Relaxed structures: PdCu2Al

Films of PdCu2Al with (110) faces were cut to different thicknesses. Each has the bulk's composition, and bare surfaces. The in-plane lattice was held at the bulk's, and all atoms relaxed.

PdCu2Al (F-43m), relaxed in PBEsol (GPAW):
{"group": "F-43m", "cell": {"a": 5.911}, "sites": [["Al", "4d", 0.25, 0.25, 0.75], ["Cu", "4a", 0, 0, 0], ["Cu", "4c", 0.25, 0.25, 0.25], ["Pd", "4b", 0, 0, 0.5]]}

The (110) surface of PdCu2Al (F-43m), 4.2 Å film, relaxed in r2SCAN (VASP):
8
Lattice="5.9203 0 0 0 4.1863 0 0 0 15.0859" pbc="T T F"
Cu 4.375 0 6.404
Al 1.526 0 6.478
Pd 0.063 2.093 6.524
Cu 2.917 2.093 6.658
Cu 5.877 0 8.428
Pd 3.023 0 8.561
Al 4.486 2.093 8.608
Cu 1.415 2.093 8.681

The (110) surface of PdCu2Al (F-43m), 4.2 Å film, relaxed in PBEsol (GPAW):
8
Lattice="5.911 0 0 0 4.1797 0 0 0 15.0859" pbc="T T F"
Al 1.504 0 6.443
Cu 4.386 0 6.386
Pd 0.053 2.09 6.565
Cu 2.923 2.09 6.656
Cu 5.879 0 8.43
Pd 3.008 0 8.521
Al 4.46 2.09 8.643
Cu 1.431 2.09 8.7

The (110) surface of PdCu2Al (F-43m), 6.3 Å film, relaxed in r2SCAN (VASP):
12
Lattice="5.9203 0 0 0 4.1863 0 0 0 17.1717" pbc="T T F"
Al 1.486 0 6.492
Cu 4.406 0 6.492
Pd 0.018 2.093 6.523
Cu 2.95 2.093 6.592
Cu 0.005 0 8.586
Pd 2.971 0 8.586
Cu 1.457 2.093 8.586
Al 4.489 2.093 8.586
Pd 0.018 2.093 10.648
Cu 2.95 2.093 10.579
Al 1.486 0 10.68
Cu 4.406 0 10.68

The (110) surface of PdCu2Al (F-43m), 6.3 Å film, relaxed in PBEsol (GPAW):
12
Lattice="5.911 0 0 0 4.1797 0 0 0 17.1717" pbc="T T F"
Al 1.481 0 6.486
Cu 4.402 0 6.49
Pd 0.012 2.09 6.533
Cu 2.95 2.09 6.586
Cu 0.009 0 8.586
Pd 2.965 0 8.586
Cu 1.461 2.09 8.586
Al 4.474 2.09 8.586
Pd 0.012 2.09 10.639
Cu 2.95 2.09 10.585
Al 1.481 0 10.685
Cu 4.402 0 10.682

The (110) surface of PdCu2Al (F-43m), 8.3 Å film, relaxed in r2SCAN (VASP):
16
Lattice="5.9203 0 0 0 4.1863 0 0 0 19.2576" pbc="T T F"
Al 1.472 0 6.486
Cu 4.415 0 6.528
Pd 0.043 2.093 6.528
Cu 2.934 2.093 6.573
Cu 0.02 0 8.608
Pd 2.941 0 8.604
Cu 1.475 2.093 8.616
Al 4.462 2.093 8.551
Cu 4.435 0 10.641
Cu 2.98 2.093 10.649
Al 1.502 0 10.707
Pd 5.901 2.093 10.654
Pd 3.004 0 12.729
Cu 5.894 0 12.684
Cu 1.454 2.093 12.729
Al 4.432 2.093 12.772

The (110) surface of PdCu2Al (F-43m), 8.3 Å film, relaxed in PBEsol (GPAW):
16
Lattice="5.911 0 0 0 4.1797 0 0 0 19.2576" pbc="T T F"
Al 1.471 0 6.48
Cu 4.406 0 6.524
Pd 0.035 2.09 6.54
Cu 2.934 2.09 6.57
Cu 0.023 0 8.603
Pd 2.937 0 8.603
Cu 1.476 2.09 8.618
Al 4.45 2.09 8.558
Cu 4.432 0 10.64
Al 1.495 0 10.699
Cu 2.978 2.09 10.654
Pd 5.892 2.09 10.654
Pd 2.991 0 12.717
Cu 5.89 0 12.687
Cu 1.451 2.09 12.734
Al 4.426 2.09 12.778
